Relaxed structures: VNi14Ge

One point defect at a time was put into VNi14Ge: Ni vacancy (site 2 of 5); Ge-on-Ni antisite (site 4 of 5); O interstitial. The perfect cell has 32 atoms. Its lattice was held, and the atoms relaxed.

VNi14Ge (P4/mmm), spin-polarized, relaxed in r2SCAN (doubtful):
{"group": "P4/mmm", "cell": {"a": 4.966, "c": 6.978}, "sites": [["Ge", "1c", 0.5, 0.5, 0], ["Ni", "1b", 0, 0, 0.5], ["Ni", "1d", 0.5, 0.5, 0.5], ["Ni", "2e", 0, 0.5, 0.5], ["Ni", "2f", 0, 0.5, 0], ["Ni", "8r", 0.2489, 0.2489, 0.2522], ["V", "1a", 0, 0, 0]]}

VNi14Ge (P4/mmm), spin-polarized, relaxed in PBEsol:
{"group": "P4/mmm", "cell": {"a": 4.945, "c": 6.94}, "sites": [["Ge", "1c", 0.5, 0.5, 0], ["Ni", "1b", 0, 0, 0.5], ["Ni", "1d", 0.5, 0.5, 0.5], ["Ni", "2e", 0, 0.5, 0.5], ["Ni", "2f", 0, 0.5, 0], ["Ni", "8r", 0.2487, 0.2487, 0.2509], ["V", "1a", 0, 0, 0]]}

A neutral Ni vacancy (site 2 of 5) in VNi14Ge (P4/mmm), 32-atom cell, spin-polarized, relaxed in r2SCAN (doubtful):
{"group": "I4/mmm", "cell": {"a": 7.023, "c": 13.956}, "sites": [["Ge", "4e", 0, 0, 0.2514], ["Ni", "2a", 0, 0, 0], ["Ni", "4c", 0, 0.5, 0], ["Ni", "8f", 0.25, 0.25, 0.25], ["Ni", "8h", 0.2493, 0.2493, 0], ["Ni", "16n", 0, 0.2489, 0.3786], ["Ni", "16n", 0, 0.2518, 0.1244], ["V", "4d", 0, 0.5, 0.25]]}

A neutral Ni vacancy (site 2 of 5) in VNi14Ge (P4/mmm), 32-atom cell, spin-polarized, relaxed in PBEsol:
{"group": "I4/mmm", "cell": {"a": 6.993, "c": 13.881}, "sites": [["Ge", "4e", 0, 0, 0.2514], ["Ni", "2a", 0, 0, 0], ["Ni", "4c", 0, 0.5, 0], ["Ni", "8f", 0.25, 0.25, 0.25], ["Ni", "8h", 0.2481, 0.2481, 0], ["Ni", "16n", 0, 0.249, 0.3783], ["Ni", "16n", 0, 0.2521, 0.1251], ["V", "4d", 0, 0.5, 0.25]]}

A neutral Ge-on-Ni antisite (site 4 of 5) in VNi14Ge (P4/mmm), 32-atom cell, spin-polarized, relaxed in r2SCAN (doubtful):
{"group": "Fmmm", "cell": {"a": 9.932, "b": 9.932, "c": 13.956}, "sites": [["Ge", "4a", 0, 0, 0], ["Ge", "8h", 0, 0.2346, 0.5], ["Ni", "4b", 0, 0, 0.5], ["Ni", "8c", 0, 0.25, 0.25], ["Ni", "8d", 0.25, 0, 0.25], ["Ni", "8e", 0.25, 0.25, 0], ["Ni", "8f", 0.25, 0.25, 0.25], ["Ni", "8i", 0, 0, 0.2491], ["Ni", "32p", 0.1238, 0.1257, 0.1242], ["Ni", "32p", 0.1263, 0.1236, 0.3725], ["V", "8g", 0.2416, 0, 0.5]]}

A neutral Ge-on-Ni antisite (site 4 of 5) in VNi14Ge (P4/mmm), 32-atom cell, spin-polarized, relaxed in PBEsol:
{"group": "Fmmm", "cell": {"a": 9.889, "b": 9.889, "c": 13.881}, "sites": [["Ge", "4a", 0, 0, 0], ["Ge", "8h", 0, 0.2346, 0.5], ["Ni", "4b", 0, 0, 0.5], ["Ni", "8c", 0, 0.25, 0.25], ["Ni", "8d", 0.25, 0, 0.25], ["Ni", "8e", 0.25, 0.25, 0], ["Ni", "8f", 0.25, 0.25, 0.25], ["Ni", "8i", 0, 0, 0.249], ["Ni", "32p", 0.1247, 0.1253, 0.1233], ["Ni", "32p", 0.1268, 0.1239, 0.3731], ["V", "8g", 0.241, 0, 0.5]]}

A neutral O interstitial in VNi14Ge (P4/mmm), 32-atom cell, spin-polarized, relaxed in r2SCAN:
{"group": "Imm2", "cell": {"a": 7.023, "b": 13.956, "c": 7.023}, "sites": [["Ge", "2a", 0, 0, 0.4559], ["Ge", "2b", 0, 0.5, 0.497], ["Ni", "4c", 0.2324, 0.5, 0.2484], ["Ni", "4c", 0.2343, 0.5, 0.7465], ["Ni", "4d", 0, 0.1321, 0.2476], ["Ni", "4d", 0, 0.1342, 0.749], ["Ni", "4d", 0, 0.2507, 0.5054], ["Ni", "4d", 0, 0.2521, 0.9999], ["Ni", "4d", 0, 0.3699, 0.2496], ["Ni", "4d", 0, 0.3726, 0.7557], ["Ni", "8e", 0.2467, 0.3717, 0.5042], ["Ni", "8e", 0.2476, 0.1248, 0.5006], ["Ni", "8e", 0.2485, 0.2502, 0.2524], ["O", "2a", 0, 0, 0.7983], ["V", "2a", 0, 0, 0.0465], ["V", "2b", 0, 0.5, 0.0091]]}

A neutral O interstitial in VNi14Ge (P4/mmm), 32-atom cell, spin-polarized, relaxed in PBEsol:
{"group": "Imm2", "cell": {"a": 6.993, "b": 13.881, "c": 6.993}, "sites": [["Ge", "2a", 0, 0, 0.4548], ["Ge", "2b", 0, 0.5, 0.5001], ["Ni", "4c", 0.2315, 0.5, 0.2528], ["Ni", "4c", 0.2372, 0.5, 0.7458], ["Ni", "4d", 0, 0.1313, 0.2457], ["Ni", "4d", 0, 0.1339, 0.7547], ["Ni", "4d", 0, 0.2503, 0.5047], ["Ni", "4d", 0, 0.253, 0.0013], ["Ni", "4d", 0, 0.371, 0.2497], ["Ni", "4d", 0, 0.3735, 0.7565], ["Ni", "8e", 0.247, 0.3718, 0.5051], ["Ni", "8e", 0.2473, 0.1237, 0.5008], ["Ni", "8e", 0.2488, 0.2499, 0.253], ["O", "2a", 0, 0, 0.7835], ["V", "2a", 0, 0, 0.0366], ["V", "2b", 0, 0.5, 0.0066]]}
